Orthorhombic CaBi2O4 from first principles

The starting structure is a calculated one from the Alexandria database (agm005905381).

How was it computed?
We optimised the atoms and lattice with plane-wave PBEsol in our DFT code, keeping the symmetry. We then ran the hybrid HSE06 (our DFT code) on the result. For comparison we relaxed it with the machine-learned potential MACE-MPA-0.

Computing times, on virtual CPUs of a shared AMD EPYC server
Method | k-points | One run
PBEsol (our DFT code) | 5×5×5 | 53 s on 1 CPU
r2SCAN (VASP) | 5×5×5 | not given
HSE06 (our DFT code) | 3×3×3 | 90 s on 1 CPU
HSE12s (our DFT code) | 3×3×3 | 89 s on 1 CPU
MACE-MPA-0 | n/a | under 1 s on 1 CPU
One run is the wall time to compute the 14-atom cell from scratch, at fixed geometry with those k-points, plus any analysis of its bands, orbitals and charges, which differs between methods. Semilocal runs correct the energies, forces and stresses of HSE06 (our DFT code) and HSE12s (our DFT code) for a coarse k-mesh, and a single run's time leaves them out.

Spin-orbit coupling is left out of the properties listed below, though the crystal holds Bi. The HSE06 k-mesh is coarse, which can put its gap about 0.05 eV off.

Where are the atoms?
The crystal is orthorhombic (Fdd2). Its primitive cell in extended XYZ format, in Å:
14
Lattice="0 5.954 3.3539 5.6682 0 3.3539 5.6682 5.954 0" pbc="T T T"
O 7.067 3.965 3.439
O 4.269 7.943 3.439
O 7.104 6.941 5.116
O 4.233 4.966 5.116
O 7.03 7.062 1.653
O 4.307 4.846 1.653
O 7.141 10.039 3.33
O 4.196 1.869 3.33
Ca 5.668 5.954 6.698
Ca 2.834 2.977 1.667
Bi 6.181 8.98 4.995
Bi 10.823 8.882 4.995
Bi 7.989 6.003 3.318
Bi 3.347 5.905 3.318

Ca has 6 O at 2.35 to 2.42 Å; Bi has 6 O at 2.19 to 2.85 Å.

What does the calculation predict?
Property | PBEsol | HSE06 | MACE-MPA-0
Band gap (eV) | 1.27 | 2.08 | n/a
Formation energy (eV/atom) | −1.686 | n/a | −1.813
Volume per atom (Å³) | 16.17 | n/a | 16.91
Bulk modulus (GPa) | 92 | n/a | 81
Harmonic-mean electron mass (m_e) | 0.452 | 0.466 | n/a
Harmonic-mean hole mass (m_e) | 0.66 | 0.59 | n/a

In PBEsol the gap is indirect; the valence edge is mainly O p and Bi s; the conduction edge is mainly Bi p.

What is known of its stability?
At 0 K, PBEsol finds no imaginary vibration at the zone centre.